Computed properties of Hf2TiSnS8 (Cm)

The starting structure is that of SnS2 (P-3m1), with 1/2 of the Sn replaced by Hf and 1/4 of the Sn replaced by Ti in one ordered arrangement.

VASP relaxed the cell in PBE+D3(BJ), with PBE PAW potentials (S, Ti_sv, Sn_d, Hf_pv), a 450 eV cutoff, Gaussian smearing of 0.02 eV. That geometry also served for r2SCAN (VASP). A copy was also relaxed with the machine-learned potential PET-MAD-S 1.6+D3(BJ).

Computing times, on virtual CPUs of a shared server
Method | k-points | One run
PBE+D3(BJ) (VASP) | 7×7×7 | 3.9 min on 6 CPUs
r2SCAN (VASP) | 7×7×7 | 6.9 min on 8 CPUs
PET-MAD-S 1.6+D3(BJ) | n/a | 1 s on 1 CPU
One run is the wall time to compute the 12-atom cell from scratch, at fixed geometry with those k-points, plus any analysis of its bands, orbitals and charges, which differs between methods.

The formation energy's elemental references include the S8 molecule.

Property | PBE+D3(BJ) | PET-MAD-S 1.6+D3(BJ) | r2SCAN
Band gap (eV) | 0.33 | n/a | 0.59
Formation energy (eV/atom) | −1.293 | −1.480 | n/a
Volume per atom (Å³) | 21.11 | 21.77 | n/a
Bulk modulus (GPa) | n/a | 37 | n/a

In PBE+D3(BJ) the gap is indirect; the valence edge is mainly S p; the conduction edge is mainly Ti d, Hf d and S p.

At 0 K, PET-MAD-S 1.6+D3(BJ) finds no imaginary vibration in a supercell of 48 atoms.

data_Hf2TiSnS8
_symmetry_space_group_name_H-M 'Cm'
_symmetry_Int_Tables_number 8
_cell_length_a 13.087
_cell_length_b 3.562
_cell_length_c 12.424
_cell_angle_alpha 90
_cell_angle_beta 118.97
_cell_angle_gamma 90
loop_
_atom_site_label
_atom_site_fract_x
_atom_site_fract_y
_atom_site_fract_z
S1 0.6225 0 0.1576
S2 0.8728 0 0.1121
S3 0.1334 0 0.899
S4 0.3742 0 0.8502
S5 0.6314 0 0.644
S6 0.8771 0 0.6018
S7 0.1181 0 0.3851
S8 0.3711 0 0.3496
Ti1 0.4879 0 0.2503
Sn1 0.0011 0 0.0036
Hf1 0.5079 0 0.75
Hf2 0.0024 0 0.4966